Relaxed structures: K2NbCl6

In K2NbCl6, one Cl atom in 24 (1-fold site) was replaced by Br or I. All runs used one cell of 36 atoms, in which the atoms and the lattice relaxed.

K2NbCl6 (P4/mnc), relaxed in r2SCAN+SOC:
{"group": "P4/mnc", "cell": {"a": 6.918, "c": 10.228}, "sites": [["Cl", "4e", 0, 0, 0.2375], ["Cl", "8h", 0.2015, 0.7157, 0], ["K", "4d", 0, 0.5, 0.25], ["Nb", "2a", 0, 0, 0]]}

Br substituting for Cl (1-fold site) in K2NbCl6 (P4/mnc), 1 in 24, relaxed in r2SCAN:
{"group": "I4", "cell": {"a": 9.781, "c": 20.622}, "sites": [["Br", "2a", 0, 0, 0.8768], ["Cl", "2a", 0, 0, 0.12], ["Cl", "2a", 0, 0, 0.3818], ["Cl", "2a", 0, 0, 0.6179], ["Cl", "4b", 0, 0.5, 0.1317], ["Cl", "4b", 0, 0.5, 0.3676], ["Cl", "8c", 0.0418, 0.2429, 0.4996], ["Cl", "8c", 0.0425, 0.2428, 0.002], ["Cl", "8c", 0.0461, 0.2579, 0.2502], ["Cl", "8c", 0.0464, 0.2585, 0.7487], ["K", "8c", 0.2411, 0.7497, 0.3758], ["K", "8c", 0.2486, 0.7498, 0.1245], ["Nb", "2a", 0, 0, 0.0021], ["Nb", "2a", 0, 0, 0.5002], ["Nb", "4b", 0, 0.5, 0.2495]]}

Br substituting for Cl (1-fold site) in K2NbCl6 (P4/mnc), 1 in 24, relaxed in PBEsol:
{"group": "I4", "cell": {"a": 9.729, "c": 20.182}, "sites": [["Br", "2a", 0, 0, 0.8753], ["Cl", "2a", 0, 0, 0.1215], ["Cl", "2a", 0, 0, 0.3803], ["Cl", "2a", 0, 0, 0.6192], ["Cl", "4b", 0, 0.5, 0.1303], ["Cl", "4b", 0, 0.5, 0.369], ["Cl", "8c", 0.0367, 0.2437, 0.4995], ["Cl", "8c", 0.0372, 0.2436, 0.0021], ["Cl", "8c", 0.0408, 0.257, 0.2502], ["Cl", "8c", 0.0411, 0.2575, 0.7487], ["K", "8c", 0.2411, 0.7493, 0.3758], ["K", "8c", 0.2482, 0.7497, 0.1246], ["Nb", "2a", 0, 0, 0.0022], ["Nb", "2a", 0, 0, 0.5001], ["Nb", "4b", 0, 0.5, 0.2495]]}

Br substituting for Cl (1-fold site) in K2NbCl6 (P4/mnc), 1 in 24, relaxed in r2SCAN+SOC:
{"group": "I4", "cell": {"a": 9.785, "c": 20.631}, "sites": [["Br", "2a", 0, 0, 0.8768], ["Cl", "2a", 0, 0, 0.1199], ["Cl", "2a", 0, 0, 0.3818], ["Cl", "2a", 0, 0, 0.6178], ["Cl", "4b", 0, 0.5, 0.1317], ["Cl", "4b", 0, 0.5, 0.3675], ["Cl", "8c", 0.0421, 0.2428, 0.4996], ["Cl", "8c", 0.043, 0.2426, 0.002], ["Cl", "8c", 0.0464, 0.258, 0.2502], ["Cl", "8c", 0.0467, 0.2586, 0.7487], ["K", "8c", 0.2409, 0.7497, 0.3758], ["K", "8c", 0.2485, 0.7497, 0.1245], ["Nb", "2a", 0, 0, 0.0021], ["Nb", "2a", 0, 0, 0.5002], ["Nb", "4b", 0, 0.5, 0.2495]]}

I substituting for Cl (1-fold site) in K2NbCl6 (P4/mnc), 1 in 24, relaxed in r2SCAN:
{"group": "I4", "cell": {"a": 9.821, "c": 20.845}, "sites": [["Cl", "2a", 0, 0, 0.1225], ["Cl", "2a", 0, 0, 0.3822], ["Cl", "2a", 0, 0, 0.6164], ["Cl", "4b", 0, 0.5, 0.1321], ["Cl", "4b", 0, 0.5, 0.3658], ["Cl", "8c", 0.042, 0.242, 0.4987], ["Cl", "8c", 0.0429, 0.242, 0.0056], ["Cl", "8c", 0.0522, 0.2599, 0.2505], ["Cl", "8c", 0.0529, 0.2615, 0.7465], ["I", "2a", 0, 0, 0.872], ["K", "8c", 0.2258, 0.749, 0.3769], ["K", "8c", 0.2448, 0.7491, 0.1237], ["Nb", "2a", 0, 0, 0.0056], ["Nb", "2a", 0, 0, 0.5003], ["Nb", "4b", 0, 0.5, 0.2486]]}

I substituting for Cl (1-fold site) in K2NbCl6 (P4/mnc), 1 in 24, relaxed in PBEsol:
{"group": "I4", "cell": {"a": 9.772, "c": 20.398}, "sites": [["Cl", "2a", 0, 0, 0.1242], ["Cl", "2a", 0, 0, 0.3806], ["Cl", "2a", 0, 0, 0.6175], ["Cl", "4b", 0, 0.5, 0.1306], ["Cl", "4b", 0, 0.5, 0.3672], ["Cl", "8c", 0.0371, 0.2428, 0.4984], ["Cl", "8c", 0.0372, 0.2428, 0.0059], ["Cl", "8c", 0.0484, 0.2594, 0.2506], ["Cl", "8c", 0.0491, 0.2607, 0.7466], ["I", "2a", 0, 0, 0.8705], ["K", "8c", 0.2259, 0.7481, 0.3772], ["K", "8c", 0.2434, 0.7488, 0.1235], ["Nb", "2a", 0, 0, 0.0059], ["Nb", "2a", 0, 0, 0.5], ["Nb", "4b", 0, 0.5, 0.2486]]}

I substituting for Cl (1-fold site) in K2NbCl6 (P4/mnc), 1 in 24, relaxed in r2SCAN+SOC:
{"group": "I4", "cell": {"a": 9.829, "c": 20.839}, "sites": [["Cl", "2a", 0, 0, 0.1224], ["Cl", "2a", 0, 0, 0.3822], ["Cl", "2a", 0, 0, 0.6165], ["Cl", "4b", 0, 0.5, 0.1321], ["Cl", "4b", 0, 0.5, 0.3658], ["Cl", "8c", 0.0423, 0.2419, 0.4987], ["Cl", "8c", 0.0433, 0.2418, 0.0056], ["Cl", "8c", 0.0522, 0.2601, 0.2505], ["Cl", "8c", 0.0529, 0.2617, 0.7466], ["I", "2a", 0, 0, 0.8718], ["K", "8c", 0.2254, 0.7491, 0.3769], ["K", "8c", 0.2445, 0.7491, 0.1238], ["Nb", "2a", 0, 0, 0.0054], ["Nb", "2a", 0, 0, 0.5003], ["Nb", "4b", 0, 0.5, 0.2487]]}
